Relaxed structures: MgCd5S6

One point defect at a time was put into MgCd5S6: Cd-on-Mg antisite; Cd vacancy (site 3 of 5); Cd vacancy (site 5 of 5). The perfect cell has 48 atoms. Its lattice was held, and the atoms relaxed.

MgCd5S6 (P3m1), relaxed in r2SCAN+D4:
{"group": "P3m1", "cell": {"a": 4.125, "c": 20.089}, "sites": [["Cd", "1a", 0, 0, 0.1668], ["Cd", "1a", 0, 0, 0.5045], ["Cd", "1a", 0, 0, 0.8296], ["Cd", "1b", "1/3", "2/3", 0.3354], ["Cd", "1b", "1/3", "2/3", 0.9982], ["Mg", "1b", "1/3", "2/3", 0.6655], ["S", "1a", 0, 0, 0.2933], ["S", "1a", 0, 0, 0.631], ["S", "1a", 0, 0, 0.956], ["S", "1b", "1/3", "2/3", 0.1246], ["S", "1b", "1/3", "2/3", 0.4619], ["S", "1b", "1/3", "2/3", 0.7871]]}

A neutral Cd-on-Mg antisite in MgCd5S6 (P3m1), 48-atom cell, relaxed in r2SCAN:
{"group": "P3m1", "cell": {"a": 8.279, "c": 20.166}, "sites": [["Cd", "1a", 0, 0, 0.0021], ["Cd", "1a", 0, 0, 0.3345], ["Cd", "1a", 0, 0, 0.6643], ["Cd", "1b", "1/3", "2/3", 0.1698], ["Cd", "1b", "1/3", "2/3", 0.4958], ["Cd", "1b", "1/3", "2/3", 0.8333], ["Cd", "3d", 0.0002, 0.5001, 0.6653], ["Cd", "3d", 0.0003, 0.5002, 0.0011], ["Cd", "3d", 0.3327, 0.1664, 0.8332], ["Cd", "3d", 0.3345, 0.1672, 0.4969], ["Cd", "3d", 0.3358, 0.1679, 0.1694], ["Mg", "3d", 0.0009, 0.5004, 0.3342], ["S", "1a", 0, 0, 0.2084], ["S", "1a", 0, 0, 0.538], ["S", "1a", 0, 0, 0.8756], ["S", "1b", "1/3", "2/3", 0.0435], ["S", "1b", "1/3", "2/3", 0.3693], ["S", "1b", "1/3", "2/3", 0.7072], ["S", "3d", 0.0003, 0.5002, 0.2127], ["S", "3d", 0.0009, 0.5005, 0.5391], ["S", "3d", 0.3329, 0.1664, 0.7069], ["S", "3d", 0.3342, 0.1671, 0.0432], ["S", "3d", 0.342, 0.171, 0.3707], ["S", "3d", 0.5001, 0.0001, 0.875]]}

A neutral Cd-on-Mg antisite in MgCd5S6 (P3m1), 48-atom cell, relaxed in PBEsol:
{"group": "P3m1", "cell": {"a": 8.216, "c": 19.993}, "sites": [["Cd", "1a", 0, 0, 0.0018], ["Cd", "1a", 0, 0, 0.3342], ["Cd", "1a", 0, 0, 0.6648], ["Cd", "1b", "1/3", "2/3", 0.1694], ["Cd", "1b", "1/3", "2/3", 0.4964], ["Cd", "1b", "1/3", "2/3", 0.8333], ["Cd", "3d", 0.0001, 0.5001, 0.6654], ["Cd", "3d", 0.0003, 0.5002, 0.001], ["Cd", "3d", 0.3329, 0.1664, 0.8332], ["Cd", "3d", 0.334, 0.167, 0.4973], ["Cd", "3d", 0.3356, 0.1678, 0.169], ["Mg", "3d", 0.0009, 0.5005, 0.3344], ["S", "1a", 0, 0, 0.2081], ["S", "1a", 0, 0, 0.5386], ["S", "1a", 0, 0, 0.8754], ["S", "1b", "1/3", "2/3", 0.0432], ["S", "1b", "1/3", "2/3", 0.37], ["S", "1b", "1/3", "2/3", 0.7072], ["S", "3d", 0.0003, 0.5001, 0.2119], ["S", "3d", 0.0008, 0.5004, 0.5393], ["S", "3d", 0.333, 0.1665, 0.707], ["S", "3d", 0.334, 0.167, 0.0428], ["S", "3d", 0.3401, 0.1701, 0.3712], ["S", "3d", 0.5, 0.0001, 0.8748]]}

A neutral Cd-on-Mg antisite in MgCd5S6 (P3m1), 48-atom cell, relaxed in r2SCAN+D4:
{"group": "P3m1", "cell": {"a": 8.251, "c": 20.089}, "sites": [["Cd", "1b", "1/3", "2/3", 0.0022], ["Cd", "1b", "1/3", "2/3", 0.3345], ["Cd", "1b", "1/3", "2/3", 0.6643], ["Cd", "1c", "2/3", "1/3", 0.1698], ["Cd", "1c", "2/3", "1/3", 0.4957], ["Cd", "1c", "2/3", "1/3", 0.8333], ["Cd", "3d", 0.1654, 0.3307, 0.1694], ["Cd", "3d", 0.1661, 0.3321, 0.4968], ["Cd", "3d", 0.167, 0.334, 0.8332], ["Cd", "3d", 0.3335, 0.1667, 0.6653], ["Cd", "3d", 0.3337, 0.1668, 0.0011], ["Mg", "3d", 0.3343, 0.1671, 0.3343], ["S", "1b", "1/3", "2/3", 0.2083], ["S", "1b", "1/3", "2/3", 0.5379], ["S", "1b", "1/3", "2/3", 0.8757], ["S", "1c", "2/3", "1/3", 0.0435], ["S", "1c", "2/3", "1/3", 0.3692], ["S", "1c", "2/3", "1/3", 0.7072], ["S", "3d", 0.1623, 0.3245, 0.3706], ["S", "3d", 0.1662, 0.3324, 0.0432], ["S", "3d", 0.1669, 0.3338, 0.7069], ["S", "3d", 0.3332, 0.1666, 0.8749], ["S", "3d", 0.3337, 0.1669, 0.2127], ["S", "3d", 0.3343, 0.1671, 0.5391]]}

A neutral Cd vacancy (site 3 of 5) in MgCd5S6 (P3m1), 48-atom cell, spin-polarized, relaxed in r2SCAN:
{"group": "P3m1", "cell": {"a": 8.279, "c": 20.166}, "sites": [["Cd", "1a", 0, 0, 0.172], ["Cd", "1a", 0, 0, 0.8326], ["Cd", "1c", "2/3", "1/3", 0.0018], ["Cd", "1c", "2/3", "1/3", 0.664], ["Cd", "3d", 0.0005, 0.5002, 0.832], ["Cd", "3d", 0.0032, 0.5016, 0.4975], ["Cd", "3d", 0.1657, 0.3314, 0.6603], ["Cd", "3d", 0.1666, 0.3331, 0.0021], ["Cd", "3d", 0.5001, 0.0002, 0.1716], ["Mg", "1c", "2/3", "1/3", 0.3363], ["Mg", "3d", 0.1678, 0.3357, 0.3371], ["S", "1a", 0, 0, 0.0449], ["S", "1a", 0, 0, 0.3634], ["S", "1a", 0, 0, 0.7066], ["S", "1c", "2/3", "1/3", 0.2138], ["S", "1c", "2/3", "1/3", 0.538], ["S", "1c", "2/3", "1/3", 0.8751], ["S", "3d", 0.0017, 0.5009, 0.7058], ["S", "3d", 0.1635, 0.3271, 0.5359], ["S", "3d", 0.1668, 0.3335, 0.8755], ["S", "3d", 0.1669, 0.3337, 0.214], ["S", "3d", 0.5, 0.0001, 0.0447], ["S", "3d", 0.5002, 0.0005, 0.3702]]}

A neutral Cd vacancy (site 3 of 5) in MgCd5S6 (P3m1), 48-atom cell, spin-polarized, relaxed in PBEsol:
{"group": "P3m1", "cell": {"a": 8.216, "c": 19.993}, "sites": [["Cd", "1a", 0, 0, 0.1716], ["Cd", "1a", 0, 0, 0.8323], ["Cd", "1c", "2/3", "1/3", 0.0016], ["Cd", "1c", "2/3", "1/3", 0.6632], ["Cd", "3d", 0.0003, 0.5002, 0.8313], ["Cd", "3d", 0.0004, 0.5002, 0.1718], ["Cd", "3d", 0.0064, 0.5032, 0.4982], ["Cd", "3d", 0.1655, 0.3311, 0.6593], ["Cd", "3d", 0.1667, 0.3334, 0.0018], ["Mg", "1c", "2/3", "1/3", 0.3373], ["Mg", "3d", 0.1656, 0.3312, 0.3387], ["S", "1a", 0, 0, 0.0443], ["S", "1a", 0, 0, 0.3699], ["S", "1a", 0, 0, 0.7063], ["S", "1c", "2/3", "1/3", 0.2133], ["S", "1c", "2/3", "1/3", 0.5373], ["S", "1c", "2/3", "1/3", 0.8747], ["S", "3d", 0.002, 0.501, 0.705], ["S", "3d", 0.1613, 0.3227, 0.5349], ["S", "3d", 0.1665, 0.3331, 0.2138], ["S", "3d", 0.1669, 0.3338, 0.8751], ["S", "3d", 0.5, 0.0001, 0.0445], ["S", "3d", 0.5001, 0.0001, 0.371]]}

A neutral Cd vacancy (site 3 of 5) in MgCd5S6 (P3m1), 48-atom cell, spin-polarized, relaxed in r2SCAN+D4:
{"group": "P3m1", "cell": {"a": 8.251, "c": 20.089}, "sites": [["Cd", "1a", 0, 0, 0.1711], ["Cd", "1a", 0, 0, 0.8329], ["Cd", "1c", "2/3", "1/3", 0.0019], ["Cd", "1c", "2/3", "1/3", 0.6643], ["Cd", "3d", 0.0004, 0.5002, 0.8315], ["Cd", "3d", 0.0007, 0.5004, 0.1721], ["Cd", "3d", 0.0021, 0.501, 0.4969], ["Cd", "3d", 0.1651, 0.3302, 0.6598], ["Cd", "3d", 0.1669, 0.3339, 0.0019], ["Mg", "1c", "2/3", "1/3", 0.3358], ["Mg", "3d", 0.167, 0.3341, 0.3382], ["S", "1a", 0, 0, 0.0444], ["S", "1a", 0, 0, 0.3689], ["S", "1a", 0, 0, 0.7065], ["S", "1c", "2/3", "1/3", 0.2136], ["S", "1c", "2/3", "1/3", 0.5381], ["S", "1c", "2/3", "1/3", 0.8749], ["S", "3d", 0.0025, 0.5013, 0.705], ["S", "3d", 0.1632, 0.3265, 0.5346], ["S", "3d", 0.1662, 0.3324, 0.215], ["S", "3d", 0.167, 0.3339, 0.8753], ["S", "3d", 0.5, 0, 0.045], ["S", "3d", 0.5005, 0.0009, 0.3698]]}

A neutral Cd vacancy (site 5 of 5) in MgCd5S6 (P3m1), 48-atom cell, relaxed in r2SCAN:
{"group": "P3m1", "cell": {"a": 8.279, "c": 20.166}, "sites": [["Cd", "1a", 0, 0, 0.4944], ["Cd", "1a", 0, 0, 0.8332], ["Cd", "1c", "2/3", "1/3", 0.004], ["Cd", "1c", "2/3", "1/3", 0.6647], ["Cd", "3d", 0.0005, 0.5002, 0.8346], ["Cd", "3d", 0.0059, 0.5029, 0.1707], ["Cd", "3d", 0.1599, 0.3198, 0.0043], ["Cd", "3d", 0.167, 0.334, 0.6644], ["Cd", "3d", 0.5001, 0.0001, 0.4943], ["Mg", "1c", "2/3", "1/3", 0.3328], ["Mg", "3d", 0.1662, 0.3324, 0.3314], ["S", "1a", 0, 0, 0.0532], ["S", "1a", 0, 0, 0.3686], ["S", "1a", 0, 0, 0.7068], ["S", "1c", "2/3", "1/3", 0.2105], ["S", "1c", "2/3", "1/3", 0.5382], ["S", "1c", "2/3", "1/3", 0.8766], ["S", "3d", 0.0001, 0.5, 0.7077], ["S", "3d", 0.002, 0.501, 0.0435], ["S", "3d", 0.1644, 0.3289, 0.2101], ["S", "3d", 0.1662, 0.3324, 0.8767], ["S", "3d", 0.1668, 0.3336, 0.538], ["S", "3d", 0.5, 0.0001, 0.3681]]}

A neutral Cd vacancy (site 5 of 5) in MgCd5S6 (P3m1), 48-atom cell, relaxed in PBEsol:
{"group": "P3m1", "cell": {"a": 8.216, "c": 19.993}, "sites": [["Cd", "1a", 0, 0, 0.4947], ["Cd", "1a", 0, 0, 0.8333], ["Cd", "1c", "2/3", "1/3", 0.0043], ["Cd", "1c", "2/3", "1/3", 0.6649], ["Cd", "3d", 0.0005, 0.5002, 0.8348], ["Cd", "3d", 0.0074, 0.5037, 0.1708], ["Cd", "3d", 0.1594, 0.3188, 0.0045], ["Cd", "3d", 0.167, 0.3341, 0.6646], ["Cd", "3d", 0.5, 0.0001, 0.4945], ["Mg", "1c", "2/3", "1/3", 0.3325], ["Mg", "3d", 0.1662, 0.3324, 0.3307], ["S", "1a", 0, 0, 0.0548], ["S", "1a", 0, 0, 0.3691], ["S", "1a", 0, 0, 0.7069], ["S", "1c", "2/3", "1/3", 0.2092], ["S", "1c", "2/3", "1/3", 0.5384], ["S", "1c", "2/3", "1/3", 0.8768], ["S", "3d", 0.0001, 0.5, 0.7079], ["S", "3d", 0.0002, 0.5001, 0.3684], ["S", "3d", 0.0023, 0.5011, 0.0433], ["S", "3d", 0.1626, 0.3253, 0.2084], ["S", "3d", 0.1661, 0.3322, 0.8769], ["S", "3d", 0.1668, 0.3336, 0.5383]]}

A neutral Cd vacancy (site 5 of 5) in MgCd5S6 (P3m1), 48-atom cell, relaxed in r2SCAN+D4:
{"group": "P3m1", "cell": {"a": 8.251, "c": 20.089}, "sites": [["Cd", "1a", 0, 0, 0.4944], ["Cd", "1a", 0, 0, 0.8331], ["Cd", "1c", "2/3", "1/3", 0.0042], ["Cd", "1c", "2/3", "1/3", 0.6647], ["Cd", "3d", 0.0007, 0.5003, 0.8349], ["Cd", "3d", 0.0066, 0.5033, 0.1709], ["Cd", "3d", 0.1593, 0.3187, 0.0048], ["Cd", "3d", 0.1671, 0.3342, 0.6644], ["Cd", "3d", 0.5, 0.0001, 0.494], ["Mg", "1c", "2/3", "1/3", 0.3326], ["Mg", "3d", 0.166, 0.332, 0.3309], ["S", "1a", 0, 0, 0.0552], ["S", "1a", 0, 0, 0.3685], ["S", "1a", 0, 0, 0.7067], ["S", "1c", "2/3", "1/3", 0.2102], ["S", "1c", "2/3", "1/3", 0.5381], ["S", "1c", "2/3", "1/3", 0.8767], ["S", "3d", 0.0001, 0.5, 0.7079], ["S", "3d", 0.0002, 0.5001, 0.3676], ["S", "3d", 0.0022, 0.5011, 0.0435], ["S", "3d", 0.163, 0.3261, 0.2094], ["S", "3d", 0.166, 0.332, 0.8771], ["S", "3d", 0.1669, 0.3338, 0.538]]}
